Crystal record: Al12P9SbAs2 (Cm)

Al12P9SbAs2 was derived from Al4P3As (R3m; itself made from AlP by substitution) by replacing 33.3% of the As by Sb in an ordered pattern.

Method
VASP relaxed the cell in r2SCAN, with PBE PAW potentials (Al, P, As, Sb), a 450 eV cutoff, Gaussian smearing of 0.02 eV. That geometry also served for the hybrid HSE06@PBE (GPAW).

Computing times, on virtual CPUs of a shared server
Method | k-points | One run
r2SCAN (VASP) | 4×4×2 | not given
r2SCAN (GPAW) | 4×4×2 | 7.8 min on 8 CPUs
mBJ (VASP) | 4×4×2 | not given
HSE06@PBE (GPAW) | 2×2×1 | 78 s on 4 CPUs
One run is the wall time to compute the 24-atom cell from scratch, at fixed geometry with those k-points, plus any analysis of its bands, orbitals and charges, which differs between methods.

The formation energy's elemental references include orthorhombic P.

Properties
Property | Method and value
Band gap (eV) | r2SCAN gives 1.26, HSE06@PBE gives 1.62
Formation energy (eV/atom) | r2SCAN gives −0.661
Volume per atom (Å³) | r2SCAN gives 21.53
Harmonic-mean hole mass (m_e) | r2SCAN gives 0.35

In r2SCAN the gap is indirect; the valence edge is mainly As p and Sb p; the conduction edge is mainly Al p and P s.

Stability
At 0 K, the machine-learned potential SevenNet-0 finds no imaginary vibration at the zone centre.

Structure
data_Al12P9SbAs2
_symmetry_space_group_name_H-M 'Cm'
_symmetry_Int_Tables_number 8
_cell_length_a 6.812
_cell_length_b 11.799
_cell_length_c 13.056
_cell_angle_alpha 90
_cell_angle_beta 100.02
_cell_angle_gamma 90
loop_
_atom_site_label
_atom_site_fract_x
_atom_site_fract_y
_atom_site_fract_z
Al1 0.9993 0 0.9968
Al2 0.4987 0.1661 0.9968
Al3 0.7656 0 0.2404
Al4 0.2373 0.176 0.24
Al5 0.5055 0 0.516
Al6 0.0021 0.1668 0.5064
Al7 0.2521 0.3323 0.7534
Al8 0.2488 0 0.7524
P1 0.688 0 0.0563
P2 0.184 0.1679 0.0558
P3 0.191 0.3319 0.5687
P4 0.1864 0 0.568
P5 0.937 0 0.8123
P6 0.4376 0.1656 0.8123
Sb1 0.4377 0 0.3131
As1 0.438 0.3332 0.3139